Relaxed structures: Sn3SeTe2

Films of Sn3SeTe2 with (11-20) faces were cut to different thicknesses. Each has the bulk's composition, and bare surfaces. Indices refer to the conventional cell of the ordered crystal (P-3m1). On the cubic axes of the simpler crystal in which Se and Te aren't told apart, (11-20) is of the type {110}. The in-plane lattice was held at the bulk's, and all atoms relaxed.

The (11-20) surface of Sn3SeTe2 (P-3m1), 4.5 Å film, relaxed in PBE (VASP):
12
Lattice="10.8952 0 0 0 7.7044 0 0 0 15.2265" pbc="T T F"
Te 3.558 1.272 6.522
Te 7.338 6.432 6.522
Sn 9.154 1.367 6.645
Sn 1.741 6.337 6.645
Sn 5.448 3.852 6.787
Se 0 3.852 6.912
Se 0 0 8.314
Sn 5.448 0 8.44
Sn 1.741 2.485 8.581
Sn 9.154 5.219 8.581
Te 7.338 2.58 8.705
Te 3.558 5.124 8.705

The (11-20) surface of Sn3SeTe2 (P-3m1), 6.7 Å film, relaxed in PBE (VASP):
18
Lattice="10.8952 0 0 0 7.7044 0 0 0 17.4529" pbc="T T F"
Te 3.579 1.254 6.545
Te 7.316 6.451 6.545
Sn 5.448 3.852 6.578
Sn 9.233 1.261 6.658
Sn 1.663 6.444 6.658
Se 0 3.852 6.756
Se 0 0 8.726
Sn 5.448 0 8.726
Sn 1.713 2.613 8.726
Te 7.301 2.567 8.726
Te 3.594 5.137 8.726
Sn 9.182 5.092 8.726
Se 0 3.852 10.697
Sn 9.233 1.261 10.795
Sn 1.663 6.444 10.795
Te 3.579 1.254 10.908
Sn 5.448 3.852 10.875
Te 7.316 6.451 10.908

The (11-20) surface of Sn3SeTe2 (P-3m1), 8.9 Å film, relaxed in PBE (VASP):
24
Lattice="10.8952 0 0 0 7.7044 0 0 0 19.6794" pbc="T T F"
Te 3.534 1.283 6.373
Te 7.361 6.421 6.373
Sn 5.448 3.852 6.629
Sn 9.221 1.322 6.669
Se 0 3.852 6.658
Sn 1.674 6.383 6.669
Sn 5.448 0 8.315
Sn 1.727 2.53 8.422
Sn 9.168 5.174 8.422
Se 0 0 8.486
Te 7.291 2.593 8.621
Te 3.604 5.111 8.621
Te 3.604 1.259 11.058
Te 7.291 6.445 11.058
Se 0 3.852 11.194
Sn 9.168 1.322 11.257
Sn 1.727 6.382 11.257
Sn 5.448 3.852 11.365
Se 0 0 13.021
Sn 1.674 2.53 13.01
Sn 9.221 5.174 13.01
Sn 5.448 0 13.05
Te 7.361 2.569 13.307
Te 3.534 5.136 13.307
